Relaxed structures: Ca3GeO

In Ca3GeO, one O atom in 8 was replaced by F or S. All runs used one cell of 40 atoms, in which the atoms and the lattice relaxed.

Ca3GeO (Pm-3m), relaxed in LDA (CP2K):
{"group": "Pm-3m", "cell": {"a": 4.638}, "sites": [["Ca", "3c", 0, 0.5, 0.5], ["Ge", "1a", 0, 0, 0], ["O", "1b", 0.5, 0.5, 0.5]]}

S substituting for O in Ca3GeO (Pm-3m), 1 in 8, relaxed in HSE06 (our DFT code):
{"group": "Pm-3m", "cell": {"a": 9.569}, "sites": [["Ca", "6e", 0, 0, 0.267], ["Ca", "6f", 0.252, 0.5, 0.5], ["Ca", "12h", 0, 0.2533, 0.5], ["Ge", "8g", 0.2522, 0.2522, 0.2522], ["O", "1b", 0.5, 0.5, 0.5], ["O", "3c", 0, 0.5, 0.5], ["O", "3d", 0, 0, 0.5], ["S", "1a", 0, 0, 0]]}

S substituting for O in Ca3GeO (Pm-3m), 1 in 8, relaxed in PBEsol (our DFT code):
{"group": "Pm-3m", "cell": {"a": 9.469}, "sites": [["Ca", "6e", 0, 0, 0.2668], ["Ca", "6f", 0.2516, 0.5, 0.5], ["Ca", "12h", 0, 0.2531, 0.5], ["Ge", "8g", 0.252, 0.252, 0.252], ["O", "1b", 0.5, 0.5, 0.5], ["O", "3c", 0, 0.5, 0.5], ["O", "3d", 0, 0, 0.5], ["S", "1a", 0, 0, 0]]}

S substituting for O in Ca3GeO (Pm-3m), 1 in 8, relaxed in r2SCAN (our DFT code):
{"group": "Pm-3m", "cell": {"a": 9.546}, "sites": [["Ca", "6e", 0, 0, 0.2669], ["Ca", "6f", 0.2519, 0.5, 0.5], ["Ca", "12h", 0, 0.2532, 0.5], ["Ge", "8g", 0.2522, 0.2522, 0.2522], ["O", "1b", 0.5, 0.5, 0.5], ["O", "3c", 0, 0.5, 0.5], ["O", "3d", 0, 0, 0.5], ["S", "1a", 0, 0, 0]]}

S substituting for O in Ca3GeO (Pm-3m), 1 in 8, relaxed in LDA (CP2K):
{"group": "Pm-3m", "cell": {"a": 9.409}, "sites": [["Ca", "6e", 0, 0, 0.267], ["Ca", "6f", 0.2515, 0.5, 0.5], ["Ca", "12h", 0, 0.253, 0.5], ["Ge", "8g", 0.2519, 0.2519, 0.2519], ["O", "1b", 0.5, 0.5, 0.5], ["O", "3c", 0, 0.5, 0.5], ["O", "3d", 0, 0, 0.5], ["S", "1a", 0, 0, 0]]}
